Magnetic moments of Mg2EuCo9 (P63/mmc)

The starting structure is that of Mg2LaCu9 (P63/mmc), with La replaced by Eu, and Cu replaced by Co.

VASP relaxed the atoms and the lattice in PBE+U, with PBE PAW potentials (Mg, Co, Eu), a 520 eV cutoff, Gaussian smearing of 0.1 eV, U = 6 eV on Eu f and 6×6×2 k-points along the computed cell's own vectors. The spins are collinear and spin–orbit coupling is left out, so no moment has an orbital part. An atom's moment is the part within a sphere round it, so the atoms' moments needn't add up to the cell's. In a test, such moments on V to Ni lay typically 0.2 to 0.4 μB from measured ordered moments.

Computing times, on virtual CPUs of a shared Intel Xeon server
Method | k-points | Work | Runs | Total CPU time
PBE+U (VASP) | 6×6×2 | 1 cell of 24 atoms, relaxed | 4 | 20 h
A total includes any relaxation, mostly from another method's geometry, and further runs for band edges, spin states, other properties or references, whose cells and meshes can differ.

The PBE+U formation energy is against the pure elements, each relaxed by the same method, and has no fitted corrections. In a test on known compounds, such values lay typically 0.05 eV per atom from measured enthalpies, and over 0.18 in one case of ten.

Property | Method and value
Net spin moment of the 24-atom cell | PBE+U gives 13.11 μB
Formation energy | PBE+U gives 0.048 eV/atom
Volume | PBE+U gives 13.81 Å³ per atom

In PBE+U the state given has antiparallel spins that don't cancel, and no gap or one of under 0.1 eV. Its spins started with sizes of 2.5 μB on Co and 7 μB on Eu. The crystal was relaxed from a start with the spin of Eu opposed to those of the 3d metals. No other order was tried, so the true one is left open. The relaxation kept the symmetry of the atoms and their starting spins. Any distortions of under 0.02 Å were then averaged out.

As the formation energy is positive, the crystal is unstable against its elements in this method.

The crystal is hexagonal, P63/mmc (No. 194), with a = 4.941 Å, c = 15.669 Å. These and the sites are of the conventional cell, and the computed one has 24 atoms.

Element | Site | Position | Spin moment in PBE+U (μB)
Mg | 4f | 2/3, 1/3, 0.0339 | −0.03
Co | 2a | 0, 0, 0 | 1.59
Co | 2b | 0, 0, 1/4 | 1.67
Co | 2c | 1/3, 2/3, 1/4 | 1.64
Co | 12k | 0.1692, 0.3383, 0.1222 | 1.56
Eu | 2d | 2/3, 1/3, 1/4 | −6.69